Computed properties of RbMn2Cr3S8 (Cm)

This crystal was derived from RbCr5S8 (C2/m) by replacing 40% of the Cr by Mn in an ordered pattern.

Method
PBEsol: plane-wave DFT (VASP), gave the structure
SevenNet-l3i5: machine-learned potential, relaxed for itself

Computing times, on virtual CPUs of a shared Intel Xeon server
Method | k-points | One run
PBEsol (VASP) | 8×4×8 | not given
SevenNet-l3i5 | n/a | 1 s on 1 CPU
PBEsol+DMFT (w2dynamics) | 10×4×10 | 21 min on 16 CPUs
One run is the wall time to compute the 14-atom cell from scratch, at fixed geometry with those k-points, plus any analysis of its bands, orbitals and charges, which differs between methods. DMFT's k-points and times are for primitive cells, which can have fewer atoms, and one run covers its bands and all the iterations of its loop.

The formation energy's elemental references include antiferromagnetic fcc Mn and the S8 molecule. The spins were started parallel, and another order may lie lower.

Structure
data_RbMn2Cr3S8
_symmetry_space_group_name_H-M 'Cm'
_symmetry_Int_Tables_number 8
_cell_length_a 17.447
_cell_length_b 3.387
_cell_length_c 8.445
_cell_angle_alpha 90
_cell_angle_beta 104.65
_cell_angle_gamma 90
loop_
_atom_site_label
_atom_site_fract_x
_atom_site_fract_y
_atom_site_fract_z
S1 0.9252 0 0.3404
S2 0.0749 0 0.6557
S3 0.7399 0 0.659
S4 0.26 0 0.3376
S5 0.6704 0 0.9956
S6 0.3306 0 0.0147
S7 0.5854 0 0.3295
S8 0.4132 0 0.6687
Mn1 0.4992 0 0.4997
Cr1 0.8411 0 0.5151
Cr2 0.1586 0 0.4782
Mn2 0.7965 0 0.1684
Cr3 0.2046 0 0.8391
Rb1 0.0004 0 0.9984

Properties
Property | Method and value
Formation energy (eV/atom) | PBEsol gives −0.769, SevenNet-l3i5 gives −0.766
Spin moment per atom (μB) | PBEsol gives 0.98
Volume per atom (Å³) | PBEsol gives 17.25, SevenNet-l3i5 gives 18.93
Bulk modulus (GPa) | SevenNet-l3i5 gives 27

It has no band gap in PBEsol, and the states at the Fermi level are mainly Mn d and Cr d. Dynamical mean-field theory (PBEsol+DMFT in w2dynamics; U = 4.5 eV and J = 0.7 eV on Cr d; U = 6 eV and J = 0.76 eV on Mn d; a static U of 3 eV on S p) describes the paramagnet at 600 K. Such results depend on U and J, and some true Mott insulators stay metals. The paramagnet is a bad metal, in which d electrons of Mn and Cr scatter too strongly to form quasiparticles, so it has no mass enhancement. It has unscreened d moments of up to 3.7 μB.

Stability
At 0 K, SevenNet-l3i5 finds no imaginary vibration in a supercell of 28 atoms. Its PBEsol energy of mixing from RbCr5S8 and RbMn5S8 in the C2/m structure is +11 meV/atom.